Relaxed structures: Y2NiZn

In Y2NiZn, every Ni atom was replaced by Pd, Ir or Pt. Each began in the structure of Y2NiZn, and the atoms and the lattice relaxed within its symmetry.

Y2NiZn (P4/mmm), relaxed in r2SCAN (our DFT code):
{"group": "P4/mmm", "cell": {"a": 3.457, "c": 6.974}, "sites": [["Ni", "1c", 0.5, 0.5, 0], ["Y", "2g", 0, 0, 0.2338], ["Zn", "1d", 0.5, 0.5, 0.5]]}

Y2NiZn (P4/mmm), relaxed in PBEsol (our DFT code):
{"group": "P4/mmm", "cell": {"a": 3.42, "c": 6.895}, "sites": [["Ni", "1c", 0.5, 0.5, 0], ["Y", "2g", 0, 0, 0.2336], ["Zn", "1d", 0.5, 0.5, 0.5]]}

Y2NiZn (P4/mmm), relaxed in AM05 (VASP):
{"group": "P4/mmm", "cell": {"a": 3.422, "c": 6.903}, "sites": [["Ni", "1c", 0.5, 0.5, 0], ["Y", "2g", 0, 0, 0.2334], ["Zn", "1d", 0.5, 0.5, 0.5]]}

Y2NiZn (P4/mmm), relaxed in r2SCAN-L (VASP):
{"group": "P4/mmm", "cell": {"a": 3.455, "c": 6.964}, "sites": [["Ni", "1c", 0.5, 0.5, 0], ["Y", "2g", 0, 0, 0.2345], ["Zn", "1d", 0.5, 0.5, 0.5]]}

Y2NiZn (P4/mmm), relaxed in r2SCAN+rVV10 (our DFT code):
{"group": "P4/mmm", "cell": {"a": 3.443, "c": 6.943}, "sites": [["Ni", "1c", 0.5, 0.5, 0], ["Y", "2g", 0, 0, 0.234], ["Zn", "1d", 0.5, 0.5, 0.5]]}

Y2NiZn (P4/mmm), relaxed in HISS (our DFT code):
{"group": "P4/mmm", "cell": {"a": 3.467, "c": 7.003}, "sites": [["Ni", "1c", 0.5, 0.5, 0], ["Y", "2g", 0, 0, 0.2338], ["Zn", "1d", 0.5, 0.5, 0.5]]}

Y2NiZn (P4/mmm), relaxed in HSE06 (our DFT code):
{"group": "P4/mmm", "cell": {"a": 3.468, "c": 7.007}, "sites": [["Ni", "1c", 0.5, 0.5, 0], ["Y", "2g", 0, 0, 0.2335], ["Zn", "1d", 0.5, 0.5, 0.5]]}

Y2NiZn (P4/mmm), relaxed in WC (SIESTA):
{"group": "P4/mmm", "cell": {"a": 3.404, "c": 6.853}, "sites": [["Ni", "1c", 0.5, 0.5, 0], ["Y", "2g", 0, 0, 0.234], ["Zn", "1d", 0.5, 0.5, 0.5]]}

Y2PdZn (P4/mmm), relaxed in PBEsol (our DFT code):
{"group": "P4/mmm", "cell": {"a": 3.512, "c": 6.906}, "sites": [["Pd", "1c", 0.5, 0.5, 0], ["Y", "2g", 0, 0, 0.2435], ["Zn", "1d", 0.5, 0.5, 0.5]]}

Y2PdZn (P4/mmm), relaxed in AM05 (VASP):
{"group": "P4/mmm", "cell": {"a": 3.515, "c": 6.911}, "sites": [["Pd", "1c", 0.5, 0.5, 0], ["Y", "2g", 0, 0, 0.2432], ["Zn", "1d", 0.5, 0.5, 0.5]]}

Y2PdZn (P4/mmm), relaxed in r2SCAN-L (VASP):
{"group": "P4/mmm", "cell": {"a": 3.549, "c": 7.0}, "sites": [["Pd", "1c", 0.5, 0.5, 0], ["Y", "2g", 0, 0, 0.2448], ["Zn", "1d", 0.5, 0.5, 0.5]]}

Y2PdZn (P4/mmm), relaxed in r2SCAN+rVV10 (our DFT code):
{"group": "P4/mmm", "cell": {"a": 3.531, "c": 6.972}, "sites": [["Pd", "1c", 0.5, 0.5, 0], ["Y", "2g", 0, 0, 0.2434], ["Zn", "1d", 0.5, 0.5, 0.5]]}

Y2PdZn (P4/mmm), relaxed in HSE06 (our DFT code):
{"group": "P4/mmm", "cell": {"a": 3.553, "c": 7.036}, "sites": [["Pd", "1c", 0.5, 0.5, 0], ["Y", "2g", 0, 0, 0.2464], ["Zn", "1d", 0.5, 0.5, 0.5]]}

Y2IrZn (P4/mmm), relaxed in PBEsol (our DFT code):
{"group": "P4/mmm", "cell": {"a": 3.466, "c": 6.871}, "sites": [["Ir", "1c", 0.5, 0.5, 0], ["Y", "2g", 0, 0, 0.2362], ["Zn", "1d", 0.5, 0.5, 0.5]]}

Y2IrZn (P4/mmm), relaxed in AM05 (VASP):
{"group": "P4/mmm", "cell": {"a": 3.467, "c": 6.861}, "sites": [["Ir", "1c", 0.5, 0.5, 0], ["Y", "2g", 0, 0, 0.2358], ["Zn", "1d", 0.5, 0.5, 0.5]]}

Y2IrZn (P4/mmm), relaxed in r2SCAN-L (VASP):
{"group": "P4/mmm", "cell": {"a": 3.504, "c": 6.937}, "sites": [["Ir", "1c", 0.5, 0.5, 0], ["Y", "2g", 0, 0, 0.2368], ["Zn", "1d", 0.5, 0.5, 0.5]]}

Y2IrZn (P4/mmm), relaxed in r2SCAN+rVV10 (our DFT code):
{"group": "P4/mmm", "cell": {"a": 3.484, "c": 6.921}, "sites": [["Ir", "1c", 0.5, 0.5, 0], ["Y", "2g", 0, 0, 0.2363], ["Zn", "1d", 0.5, 0.5, 0.5]]}

Y2IrZn (P4/mmm), relaxed in HSE06 (our DFT code):
{"group": "P4/mmm", "cell": {"a": 3.488, "c": 7.113}, "sites": [["Ir", "1c", 0.5, 0.5, 0], ["Y", "2g", 0, 0, 0.228], ["Zn", "1d", 0.5, 0.5, 0.5]]}

Y2PtZn (P4/mmm), relaxed in r2SCAN (our DFT code):
{"group": "P4/mmm", "cell": {"a": 3.538, "c": 6.993}, "sites": [["Pt", "1c", 0.5, 0.5, 0], ["Y", "2g", 0, 0, 0.2392], ["Zn", "1d", 0.5, 0.5, 0.5]]}

Y2PtZn (P4/mmm), relaxed in PBEsol (our DFT code):
{"group": "P4/mmm", "cell": {"a": 3.506, "c": 6.898}, "sites": [["Pt", "1c", 0.5, 0.5, 0], ["Y", "2g", 0, 0, 0.2404], ["Zn", "1d", 0.5, 0.5, 0.5]]}

Y2PtZn (P4/mmm), relaxed in AM05 (VASP):
{"group": "P4/mmm", "cell": {"a": 3.506, "c": 6.905}, "sites": [["Pt", "1c", 0.5, 0.5, 0], ["Y", "2g", 0, 0, 0.2398], ["Zn", "1d", 0.5, 0.5, 0.5]]}

Y2PtZn (P4/mmm), relaxed in r2SCAN-L (VASP):
{"group": "P4/mmm", "cell": {"a": 3.542, "c": 6.98}, "sites": [["Pt", "1c", 0.5, 0.5, 0], ["Y", "2g", 0, 0, 0.2412], ["Zn", "1d", 0.5, 0.5, 0.5]]}

Y2PtZn (P4/mmm), relaxed in r2SCAN+rVV10 (our DFT code):
{"group": "P4/mmm", "cell": {"a": 3.524, "c": 6.956}, "sites": [["Pt", "1c", 0.5, 0.5, 0], ["Y", "2g", 0, 0, 0.2398], ["Zn", "1d", 0.5, 0.5, 0.5]]}

Y2PtZn (P4/mmm), relaxed in HISS (our DFT code):
{"group": "P4/mmm", "cell": {"a": 3.541, "c": 6.978}, "sites": [["Pt", "1c", 0.5, 0.5, 0], ["Y", "2g", 0, 0, 0.2434], ["Zn", "1d", 0.5, 0.5, 0.5]]}

Y2PtZn (P4/mmm), relaxed in HSE06 (our DFT code):
{"group": "P4/mmm", "cell": {"a": 3.543, "c": 6.983}, "sites": [["Pt", "1c", 0.5, 0.5, 0], ["Y", "2g", 0, 0, 0.2427], ["Zn", "1d", 0.5, 0.5, 0.5]]}

Y2PtZn (P4/mmm), relaxed in WC (SIESTA):
{"group": "P4/mmm", "cell": {"a": 3.507, "c": 6.837}, "sites": [["Pt", "1c", 0.5, 0.5, 0], ["Y", "2g", 0, 0, 0.2417], ["Zn", "1d", 0.5, 0.5, 0.5]]}

Y2PtZn (P4/mmm), held on the lattice of Y2NiZn, relaxed in r2SCAN (our DFT code):
{"group": "P4/mmm", "cell": {"a": 3.457, "c": 6.975}, "sites": [["Pt", "1c", 0.5, 0.5, 0], ["Y", "2g", 0, 0, 0.242], ["Zn", "1d", 0.5, 0.5, 0.5]]}

Y2PtZn (P4/mmm), held on the lattice of Y2NiZn, relaxed in PBEsol (our DFT code):
{"group": "P4/mmm", "cell": {"a": 3.42, "c": 6.895}, "sites": [["Pt", "1c", 0.5, 0.5, 0], ["Y", "2g", 0, 0, 0.2431], ["Zn", "1d", 0.5, 0.5, 0.5]]}

Y2PtZn (P4/mmm), held on the lattice of Y2NiZn, relaxed in AM05 (VASP):
{"group": "P4/mmm", "cell": {"a": 3.422, "c": 6.903}, "sites": [["Pt", "1c", 0.5, 0.5, 0], ["Y", "2g", 0, 0, 0.2423], ["Zn", "1d", 0.5, 0.5, 0.5]]}

Y2PtZn (P4/mmm), held on the lattice of Y2NiZn, relaxed in r2SCAN-L (VASP):
{"group": "P4/mmm", "cell": {"a": 3.456, "c": 6.964}, "sites": [["Pt", "1c", 0.5, 0.5, 0], ["Y", "2g", 0, 0, 0.2438], ["Zn", "1d", 0.5, 0.5, 0.5]]}

Y2PtZn (P4/mmm), held on the lattice of Y2NiZn, relaxed in r2SCAN+rVV10 (our DFT code):
{"group": "P4/mmm", "cell": {"a": 3.442, "c": 6.945}, "sites": [["Pt", "1c", 0.5, 0.5, 0], ["Y", "2g", 0, 0, 0.2426], ["Zn", "1d", 0.5, 0.5, 0.5]]}

Y2PtZn (P4/mmm), held on the lattice of Y2NiZn, relaxed in HSE06 (our DFT code):
{"group": "P4/mmm", "cell": {"a": 3.467, "c": 7.009}, "sites": [["Pt", "1c", 0.5, 0.5, 0], ["Y", "2g", 0, 0, 0.2438], ["Zn", "1d", 0.5, 0.5, 0.5]]}
